Computed properties of Ga6AlP6Sb (R3m)

This crystal was built from Ga6AlAs6Sb (R3m; itself made from GaAs by substitution) by replacing As by P.

We optimised the atoms and lattice with plane-wave r2SCAN in VASP, keeping the symmetry. We then ran the hybrid HSE06 (VASP) on the result. For comparison we relaxed it with PBEsol (VASP).

Computing times, on virtual CPUs of a shared AMD EPYC server
Method | k-points | One run
r2SCAN (VASP) | 7×7×7 | 3.1 min on 8 CPUs
PBEsol (VASP) | 7×7×7 | 3.3 min on 6 CPUs
rSCAN (VASP) | 7×7×7 | 29 min on 2 CPUs
HSE06 (VASP) | 4×4×4 | 32 min on 16 CPUs
One run is the wall time to compute the 14-atom cell from scratch, at fixed geometry with those k-points, plus any analysis of its bands, orbitals and charges, which differs between methods.

Spin-orbit coupling is left out of the properties listed below, though the crystal holds Sb. The formation energy's elemental references include orthorhombic P.

Band gap (eV): r2SCAN gives 0.24, HSE06 gives 0.66, PBEsol gives 0.00
Formation energy (eV/atom): r2SCAN gives −0.465, PBEsol gives −0.346
Volume per atom (Å³): r2SCAN gives 21.40, PBEsol gives 21.25

The r2SCAN gap is so narrow that the bands may be crossed or inverted. The tight-binding model GFN1-xTB disagrees on the volume per atom, giving 23.15 Å³.

At 0 K, the machine-learned potential PET-MAD-S 1.6 finds no imaginary vibration in a supercell of 56 atoms.

data_Ga6AlP6Sb
_symmetry_space_group_name_H-M 'R3m'
_symmetry_Int_Tables_number 160
_cell_length_a 3.924
_cell_length_b 3.924
_cell_length_c 67.424
_cell_angle_alpha 90
_cell_angle_beta 90
_cell_angle_gamma 120
loop_
_atom_site_label
_atom_site_fract_x
_atom_site_fract_y
_atom_site_fract_z
Al1 0 0 0.8572
Ga1 0 0 0.9959
Ga2 0 0 0.2833
Ga3 0 0 0.5702
Ga4 0 0 0.1441
Ga5 0 0 0.4311
Ga6 0 0 0.718
P1 0 0 0.9612
P2 0 0 0.2482
P3 0 0 0.535
P4 0 0 0.8221
P5 0 0 0.109
P6 0 0 0.396
Sb1 0 0 0.6789

Al has 4 P at 2.37 to 2.39 Å.